Relaxed structures: RuO2

In RuO2, one Ru atom in 8 was replaced by Mn, Mo or Ag. All runs used one cell of 24 atoms, in which the atoms and the lattice relaxed.

RuO2 (P42/mnm), relaxed in HSEsol:
{"group": "P4_2/mnm", "cell": {"a": 4.413, "c": 3.079}, "sites": [["O", "4g", 0.1956, 0.1956, 0.5], ["Ru", "2a", 0, 0, 0]]}

Mn substituting for Ru in RuO2 (P42/mnm), 1 in 8, spin-polarized, relaxed in r2SCAN (doubtful: the cells may be in different spin or electronic states, so their differences needn't come from the stated change):
{"group": "Immm", "cell": {"a": 6.355, "b": 6.364, "c": 12.288}, "sites": [["Mn", "2a", 0, 0, 0], ["O", "4g", 0, 0.2989, 0], ["O", "4h", 0, 0.3018, 0.5], ["O", "8l", 0, 0.305, 0.2493], ["O", "8m", 0.1946, 0, 0.1199], ["O", "8m", 0.1953, 0, 0.3736], ["Ru", "2c", 0, 0, 0.5], ["Ru", "4i", 0, 0, 0.2465], ["Ru", "4j", 0, 0.5, 0.1237], ["Ru", "4j", 0, 0.5, 0.3766]]}

Mn substituting for Ru in RuO2 (P42/mnm), 1 in 8, spin-polarized, relaxed in PBEsol:
{"group": "Immm", "cell": {"a": 6.311, "b": 6.312, "c": 12.209}, "sites": [["Mn", "2a", 0, 0, 0], ["O", "4e", 0.2016, 0.5, 0.5], ["O", "4f", 0.1972, 0.5, 0], ["O", "8l", 0, 0.1934, 0.3736], ["O", "8l", 0, 0.1941, 0.12], ["O", "8m", 0.1928, 0.5, 0.2505], ["Ru", "2c", 0, 0, 0.5], ["Ru", "4i", 0, 0, 0.2459], ["Ru", "4j", 0, 0.5, 0.1235], ["Ru", "4j", 0, 0.5, 0.3767]]}

Mn substituting for Ru in RuO2 (P42/mnm), 1 in 8, spin-polarized, relaxed in r2SCAN+rVV10 (doubtful: the cells may be in different spin or electronic states, so their differences needn't come from the stated change):
{"group": "Immm", "cell": {"a": 6.335, "b": 6.343, "c": 12.278}, "sites": [["Mn", "2a", 0, 0, 0], ["O", "4g", 0, 0.2987, 0], ["O", "4h", 0, 0.3019, 0.5], ["O", "8l", 0, 0.3051, 0.2493], ["O", "8m", 0.1945, 0, 0.1198], ["O", "8m", 0.1952, 0, 0.3736], ["Ru", "2c", 0, 0, 0.5], ["Ru", "4i", 0, 0, 0.2465], ["Ru", "4j", 0, 0.5, 0.1237], ["Ru", "4j", 0, 0.5, 0.3765]]}

Mn substituting for Ru in RuO2 (P42/mnm), 1 in 8, spin-polarized, relaxed in HSEsol (doubtful: the cells may be in different spin or electronic states, so their differences needn't come from the stated change):
{"group": "Immm", "cell": {"a": 6.288, "b": 6.299, "c": 12.184}, "sites": [["Mn", "2a", 0, 0, 0], ["O", "4g", 0, 0.3008, 0], ["O", "4h", 0, 0.3036, 0.5], ["O", "8l", 0, 0.3034, 0.2503], ["O", "8m", 0.1928, 0, 0.1189], ["O", "8m", 0.1951, 0, 0.3737], ["Ru", "2c", 0, 0, 0.5], ["Ru", "4i", 0, 0, 0.2466], ["Ru", "4j", 0, 0.5, 0.1244], ["Ru", "4j", 0, 0.5, 0.3756]]}

Mn substituting for Ru in RuO2 (P42/mnm), 1 in 8, spin-polarized, relaxed in HSE06 (doubtful: the cells may be in different spin or electronic states, so their differences needn't come from the stated change):
{"group": "Immm", "cell": {"a": 6.34, "b": 6.35, "c": 12.256}, "sites": [["Mn", "2a", 0, 0, 0], ["O", "4g", 0, 0.3011, 0], ["O", "4h", 0, 0.3035, 0.5], ["O", "8l", 0, 0.3033, 0.2502], ["O", "8m", 0.1931, 0, 0.1191], ["O", "8m", 0.1951, 0, 0.3738], ["Ru", "2c", 0, 0, 0.5], ["Ru", "4i", 0, 0, 0.2467], ["Ru", "4j", 0, 0.5, 0.1244], ["Ru", "4j", 0, 0.5, 0.3757]]}

Mo substituting for Ru in RuO2 (P42/mnm), 1 in 8, relaxed in r2SCAN:
{"group": "Immm", "cell": {"a": 6.377, "b": 6.428, "c": 12.322}, "sites": [["Mo", "2a", 0, 0, 0], ["O", "4e", 0.1948, 0.5, 0.5], ["O", "4f", 0.1946, 0.5, 0], ["O", "8l", 0, 0.1949, 0.375], ["O", "8l", 0, 0.1971, 0.1183], ["O", "8m", 0.1971, 0.5, 0.2492], ["Ru", "2c", 0, 0, 0.5], ["Ru", "4i", 0, 0, 0.2498], ["Ru", "4j", 0, 0.5, 0.1252], ["Ru", "4j", 0, 0.5, 0.3728]]}

Mo substituting for Ru in RuO2 (P42/mnm), 1 in 8, relaxed in PBEsol:
{"group": "Immm", "cell": {"a": 6.39, "b": 6.453, "c": 12.117}, "sites": [["Mo", "2a", 0, 0, 0], ["O", "4e", 0.193, 0.5, 0.5], ["O", "4f", 0.1934, 0.5, 0], ["O", "8l", 0, 0.1949, 0.3744], ["O", "8l", 0, 0.2013, 0.1189], ["O", "8m", 0.2006, 0.5, 0.2499], ["Ru", "2c", 0, 0, 0.5], ["Ru", "4i", 0, 0, 0.2473], ["Ru", "4j", 0, 0.5, 0.1265], ["Ru", "4j", 0, 0.5, 0.3719]]}

Mo substituting for Ru in RuO2 (P42/mnm), 1 in 8, relaxed in r2SCAN+rVV10:
{"group": "Immm", "cell": {"a": 6.358, "b": 6.408, "c": 12.315}, "sites": [["Mo", "2a", 0, 0, 0], ["O", "4e", 0.1947, 0.5, 0.5], ["O", "4f", 0.1946, 0.5, 0], ["O", "8l", 0, 0.195, 0.375], ["O", "8l", 0, 0.197, 0.1186], ["O", "8m", 0.1969, 0.5, 0.2492], ["Ru", "2c", 0, 0, 0.5], ["Ru", "4i", 0, 0, 0.2498], ["Ru", "4j", 0, 0.5, 0.1252], ["Ru", "4j", 0, 0.5, 0.3728]]}

Mo substituting for Ru in RuO2 (P42/mnm), 1 in 8, relaxed in HSE06:
{"group": "Immm", "cell": {"a": 6.333, "b": 6.385, "c": 12.282}, "sites": [["Mo", "2a", 0, 0, 0], ["O", "4e", 0.1969, 0.5, 0.5], ["O", "4f", 0.197, 0.5, 0], ["O", "8l", 0, 0.196, 0.1177], ["O", "8l", 0, 0.197, 0.3751], ["O", "8m", 0.197, 0.5, 0.2489], ["Ru", "2c", 0, 0, 0.5], ["Ru", "4i", 0, 0, 0.2504], ["Ru", "4j", 0, 0.5, 0.124], ["Ru", "4j", 0, 0.5, 0.3732]]}

Ag substituting for Ru in RuO2 (P42/mnm), 1 in 8, relaxed in r2SCAN:
{"group": "Immm", "cell": {"a": 6.381, "b": 6.418, "c": 12.474}, "sites": [["Ag", "2a", 0, 0, 0], ["O", "4g", 0, 0.3207, 0], ["O", "4h", 0, 0.3052, 0.5], ["O", "8l", 0, 0.3036, 0.2476], ["O", "8m", 0.1931, 0, 0.3753], ["O", "8m", 0.2119, 0, 0.1412], ["Ru", "2c", 0, 0, 0.5], ["Ru", "4i", 0, 0, 0.2509], ["Ru", "4j", 0, 0.5, 0.1248], ["Ru", "4j", 0, 0.5, 0.373]]}

Ag substituting for Ru in RuO2 (P42/mnm), 1 in 8, relaxed in PBEsol:
{"group": "Immm", "cell": {"a": 6.367, "b": 6.398, "c": 12.411}, "sites": [["Ag", "2a", 0, 0, 0], ["O", "4g", 0, 0.3216, 0], ["O", "4h", 0, 0.306, 0.5], ["O", "8l", 0, 0.3034, 0.2477], ["O", "8m", 0.1926, 0, 0.3753], ["O", "8m", 0.2111, 0, 0.141], ["Ru", "2c", 0, 0, 0.5], ["Ru", "4i", 0, 0, 0.2509], ["Ru", "4j", 0, 0.5, 0.1252], ["Ru", "4j", 0, 0.5, 0.3729]]}

Ag substituting for Ru in RuO2 (P42/mnm), 1 in 8, relaxed in r2SCAN+rVV10:
{"group": "Immm", "cell": {"a": 6.361, "b": 6.393, "c": 12.465}, "sites": [["Ag", "2a", 0, 0, 0], ["O", "4g", 0, 0.3201, 0], ["O", "4h", 0, 0.3052, 0.5], ["O", "8l", 0, 0.3038, 0.2477], ["O", "8m", 0.193, 0, 0.3753], ["O", "8m", 0.2113, 0, 0.1409], ["Ru", "2c", 0, 0, 0.5], ["Ru", "4i", 0, 0, 0.2509], ["Ru", "4j", 0, 0.5, 0.1249], ["Ru", "4j", 0, 0.5, 0.3731]]}

Ag substituting for Ru in RuO2 (P42/mnm), 1 in 8, relaxed in HSE06:
{"group": "Immm", "cell": {"a": 6.339, "b": 6.365, "c": 12.427}, "sites": [["Ag", "2a", 0, 0, 0], ["O", "4g", 0, 0.3177, 0], ["O", "4h", 0, 0.3029, 0.5], ["O", "8l", 0, 0.3047, 0.2478], ["O", "8m", 0.1952, 0, 0.3753], ["O", "8m", 0.2146, 0, 0.1418], ["Ru", "2c", 0, 0, 0.5], ["Ru", "4i", 0, 0, 0.2509], ["Ru", "4j", 0, 0.5, 0.1245], ["Ru", "4j", 0, 0.5, 0.3725]]}
